Relaxed structures: MgCd2ZnTe4

In MgCd2ZnTe4, every Cd atom was replaced by Sn, Hg or Pb. Each began in the structure of MgCd2ZnTe4, and the atoms and the lattice relaxed within its symmetry.

MgCd2ZnTe4 (Pmm2), relaxed in HSE06 (VASP):
{"group": "Pmm2", "cell": {"a": 4.539, "b": 9.106, "c": 6.432}, "sites": [["Cd", "2g", 0, 0.2431, 0.0004], ["Mg", "1d", 0.5, 0.5, 0.4983], ["Te", "1a", 0, 0, 0.275], ["Te", "1b", 0, 0.5, 0.2491], ["Te", "2h", 0.5, 0.242, 0.737], ["Zn", "1c", 0.5, 0, 0.5027]]}

MgCd2ZnTe4 (Pmm2), relaxed in PBEsol (VASP):
{"group": "Pmm2", "cell": {"a": 4.498, "b": 9.042, "c": 6.362}, "sites": [["Cd", "2g", 0, 0.2415, 0.0007], ["Mg", "1d", 0.5, 0.5, 0.4987], ["Te", "1a", 0, 0, 0.2773], ["Te", "1b", 0, 0.5, 0.245], ["Te", "2h", 0.5, 0.2401, 0.7374], ["Zn", "1c", 0.5, 0, 0.5028]]}

MgCd2ZnTe4 (Pmm2), relaxed in WC (GPAW):
{"group": "Pmm2", "cell": {"a": 4.489, "b": 9.028, "c": 6.349}, "sites": [["Cd", "2g", 0, 0.2414, 0.0008], ["Mg", "1d", 0.5, 0.5, 0.4991], ["Te", "1a", 0, 0, 0.2769], ["Te", "1b", 0, 0.5, 0.2439], ["Te", "2h", 0.5, 0.2396, 0.7381], ["Zn", "1c", 0.5, 0, 0.5024]]}

MgCd2ZnTe4 (Pmm2), relaxed in vdW-DF3-opt2 (Quantum ESPRESSO):
{"group": "Pmm2", "cell": {"a": 4.536, "b": 9.106, "c": 6.419}, "sites": [["Cd", "2g", 0, 0.2422, 0.0006], ["Mg", "1d", 0.5, 0.5, 0.4984], ["Te", "1a", 0, 0, 0.2768], ["Te", "1b", 0, 0.5, 0.2483], ["Te", "2h", 0.5, 0.2413, 0.7364], ["Zn", "1c", 0.5, 0, 0.5025]]}

MgCd2ZnTe4 (Pmm2), relaxed in AM05 (SIESTA):
{"group": "Pmm2", "cell": {"a": 4.503, "b": 9.061, "c": 6.376}, "sites": [["Cd", "2g", 0, 0.2424, 0.0008], ["Mg", "1d", 0.5, 0.5, 0.5014], ["Te", "1a", 0, 0, 0.276], ["Te", "1b", 0, 0.5, 0.2448], ["Te", "2h", 0.5, 0.2386, 0.7381], ["Zn", "1c", 0.5, 0, 0.5]]}

MgSn2ZnTe4 (Pmm2), unstable to distortion according to a learned potential, relaxed in PBEsol (VASP):
{"group": "Pmm2", "cell": {"a": 4.557, "b": 8.471, "c": 7.161}, "sites": [["Mg", "1d", 0.5, 0.5, 0.4433], ["Sn", "2g", 0, 0.1964, 0.9842], ["Te", "1a", 0, 0, 0.3669], ["Te", "1b", 0, 0.5, 0.2087], ["Te", "2h", 0.5, 0.271, 0.7297], ["Zn", "1c", 0.5, 0, 0.5535]]}

MgSn2ZnTe4 (Pmm2), unstable to distortion according to a learned potential, relaxed in r2SCAN (VASP):
{"group": "Pmm2", "cell": {"a": 4.564, "b": 8.599, "c": 7.247}, "sites": [["Mg", "1d", 0.5, 0.5, 0.4474], ["Sn", "2g", 0, 0.2004, 0.9845], ["Te", "1a", 0, 0, 0.366], ["Te", "1b", 0, 0.5, 0.2119], ["Te", "2h", 0.5, 0.2702, 0.7271], ["Zn", "1c", 0.5, 0, 0.5515]]}

MgSn2ZnTe4 (Pmm2), unstable to distortion according to a learned potential, relaxed in AM05 (SIESTA):
{"group": "Pmm2", "cell": {"a": 4.597, "b": 8.51, "c": 7.199}, "sites": [["Mg", "1d", 0.5, 0.5, 0.4449], ["Sn", "2g", 0, 0.1965, 0.9844], ["Te", "1a", 0, 0, 0.3667], ["Te", "1b", 0, 0.5, 0.2108], ["Te", "2h", 0.5, 0.269, 0.7292], ["Zn", "1c", 0.5, 0, 0.5505]]}

MgHg2ZnTe4 (Pmm2), relaxed in AM05 (SIESTA):
{"group": "Pmm2", "cell": {"a": 4.508, "b": 9.05, "c": 6.362}, "sites": [["Hg", "2g", 0, 0.2436, 0.0003], ["Mg", "1d", 0.5, 0.5, 0.5027], ["Te", "1a", 0, 0, 0.2745], ["Te", "1b", 0, 0.5, 0.2467], ["Te", "2h", 0.5, 0.2379, 0.7387], ["Zn", "1c", 0.5, 0, 0.4983]]}

MgPb2ZnTe4 (Pmm2), unstable to distortion according to a learned potential, relaxed in PBEsol (VASP):
{"group": "Pmm2", "cell": {"a": 4.595, "b": 9.243, "c": 7.108}, "sites": [["Mg", "1d", 0.5, 0.5, 0.4934], ["Pb", "2g", 0, 0.2385, 0.0005], ["Te", "1a", 0, 0, 0.3152], ["Te", "1b", 0, 0.5, 0.2697], ["Te", "2h", 0.5, 0.2437, 0.7064], ["Zn", "1c", 0.5, 0, 0.508]]}

MgPb2ZnTe4 (Pmm2), unstable to distortion according to a learned potential, relaxed in r2SCAN (VASP):
{"group": "Pmm2", "cell": {"a": 4.629, "b": 9.287, "c": 7.189}, "sites": [["Mg", "1d", 0.5, 0.5, 0.4916], ["Pb", "2g", 0, 0.2386, 0.0001], ["Te", "1a", 0, 0, 0.3164], ["Te", "1b", 0, 0.5, 0.2706], ["Te", "2h", 0.5, 0.2457, 0.706], ["Zn", "1c", 0.5, 0, 0.5093]]}

MgPb2ZnTe4 (Pmm2), unstable to distortion according to a learned potential, relaxed in WC (GPAW):
{"group": "Pmm2", "cell": {"a": 4.584, "b": 9.217, "c": 7.112}, "sites": [["Mg", "1d", 0.5, 0.5, 0.4916], ["Pb", "2g", 0, 0.2372, 0.0003], ["Te", "1a", 0, 0, 0.3179], ["Te", "1b", 0, 0.5, 0.2665], ["Te", "2h", 0.5, 0.2443, 0.7067], ["Zn", "1c", 0.5, 0, 0.5099]]}

MgPb2ZnTe4 (Pmm2), unstable to distortion according to a learned potential, relaxed in vdW-DF3-opt2 (Quantum ESPRESSO):
{"group": "Pmm2", "cell": {"a": 4.614, "b": 9.246, "c": 7.198}, "sites": [["Mg", "1d", 0.5, 0.5, 0.4896], ["Pb", "2g", 0, 0.2371, 0.9999], ["Te", "1a", 0, 0, 0.3177], ["Te", "1b", 0, 0.5, 0.2674], ["Te", "2h", 0.5, 0.2468, 0.7071], ["Zn", "1c", 0.5, 0, 0.5112]]}

MgPb2ZnTe4 (Pmm2), unstable to distortion according to a learned potential, relaxed in AM05 (SIESTA):
{"group": "Pmm2", "cell": {"a": 4.636, "b": 9.37, "c": 7.086}, "sites": [["Mg", "1d", 0.5, 0.5, 0.496], ["Pb", "2g", 0, 0.239, 0.0009], ["Te", "1a", 0, 0, 0.3143], ["Te", "1b", 0, 0.5, 0.2715], ["Te", "2h", 0.5, 0.2417, 0.7052], ["Zn", "1c", 0.5, 0, 0.506]]}

MgPb2ZnTe4 (Pmm2), held on the lattice of MgCd2ZnTe4, relaxed in HSE06 (VASP):
{"group": "Pmm2", "cell": {"a": 4.539, "b": 9.106, "c": 6.432}, "sites": [["Mg", "1d", 0.5, 0.5, 0.4366], ["Pb", "2g", 0, 0.2082, 0.9911], ["Te", "1a", 0, 0, 0.3834], ["Te", "1b", 0, 0.5, 0.2037], ["Te", "2h", 0.5, 0.2744, 0.711], ["Zn", "1c", 0.5, 0, 0.5722]]}

MgPb2ZnTe4 (Pmm2), held on the lattice of MgCd2ZnTe4, relaxed in PBEsol (VASP):
{"group": "Pmm2", "cell": {"a": 4.498, "b": 9.042, "c": 6.362}, "sites": [["Mg", "1d", 0.5, 0.5, 0.4253], ["Pb", "2g", 0, 0.1985, 0.991], ["Te", "1a", 0, 0, 0.3926], ["Te", "1b", 0, 0.5, 0.1879], ["Te", "2h", 0.5, 0.2768, 0.7129], ["Zn", "1c", 0.5, 0, 0.5864]]}

MgPb2ZnTe4 (Pmm2), held on the lattice of MgCd2ZnTe4, relaxed in r2SCAN (VASP):
{"group": "Pmm2", "cell": {"a": 4.531, "b": 9.098, "c": 6.422}, "sites": [["Mg", "1d", 0.5, 0.5, 0.4363], ["Pb", "2g", 0, 0.2066, 0.9918], ["Te", "1a", 0, 0, 0.385], ["Te", "1b", 0, 0.5, 0.2032], ["Te", "2h", 0.5, 0.2737, 0.7097], ["Zn", "1c", 0.5, 0, 0.5725]]}

MgPb2ZnTe4 (Pmm2), held on the lattice of MgCd2ZnTe4, relaxed in AM05 (SIESTA):
{"group": "Pmm2", "cell": {"a": 4.503, "b": 9.061, "c": 6.375}, "sites": [["Mg", "1d", 0.5, 0.5, 0.4235], ["Pb", "2g", 0, 0.1969, 0.991], ["Te", "1a", 0, 0, 0.3942], ["Te", "1b", 0, 0.5, 0.1862], ["Te", "2h", 0.5, 0.2769, 0.7125], ["Zn", "1c", 0.5, 0, 0.5891]]}
